Tetragonal Na3TaSe4 from first principles

This crystal was modelled from Cu3SbSe4 (I-42m) by replacing Cu by Na, then replacing Sb by Ta.

Method
The geometry is from r2SCAN (our DFT code, 500 eV cutoff) under symmetry constraints. Single-point runs followed with the hybrid HSE06 (our DFT code). Values from PBEsol (our DFT code) and the machine-learned potential MACE-MPA-0 follow a separate relaxation.

Computing times, on virtual CPUs of a shared AMD EPYC server
Method | k-points | One run
r2SCAN (our DFT code) | 6×6×6 | 85 s on 1 CPU
PBEsol (our DFT code) | 6×6×6 | 49 s on 1 CPU
SCAN (VASP) | 6×6×6 | not given
TASK (GPAW) | 6×6×6 | not given
HSE06 (our DFT code) | 3×3×3 | 67 s on 1 CPU
DSH (our DFT code) | 3×3×3 | 1.8 min on 1 CPU
MACE-MPA-0 | n/a | under 1 s on 1 CPU
One run is the wall time to compute the 8-atom cell from scratch, at fixed geometry with those k-points, plus any analysis of its bands, orbitals and charges, which differs between methods. One run of DSH (our DFT code) leaves out the run for its permittivity.

Structure
The crystal is tetragonal, I-42m (No. 121), with a = 6.458 Å, c = 12.309 Å. Its sites are Na 2a (0, 0, 0), 4d (0, 1/2, 1/4); Se 8i (0.216, 0.216, 0.3887); Ta 2b (0, 0, 1/2). Na has 4 Se at 2.87 to 2.94 Å; Ta has 4 Se at 2.40 Å.

Properties
Property | r2SCAN | HSE06 | PBEsol | MACE-MPA-0
Band gap (eV) | 2.61 | 3.12 | 2.22 | n/a
Formation energy (eV/atom) | −1.141 | n/a | −0.886 | −0.980
Volume per atom (Å³) | 32.09 | n/a | 31.82 | 32.74
Mean static permittivity | 6.1 | n/a | 6.7 | n/a
Bulk modulus (GPa) | n/a | n/a | 20 | 22
Harmonic-mean electron mass (m_e) | 1.081 | n/a | 0.964 | n/a

In r2SCAN the gap is indirect; the valence edge is mainly Se p; the conduction edge is mainly Ta d. The hybrid DSH in our DFT code disagrees on the band gap, giving 4.27 eV. Local-orbital LDA in the program GPAW disagrees on the harmonic-mean electron mass, giving 1.372 m_e. Local-orbital optB88-vdW in the program CP2K has no result, as it failed a test of convergence.

Stability
At 0 K, r2SCAN finds no imaginary vibration at the zone centre, though MACE-MPA-0 finds a vibration that is very soft or unstable.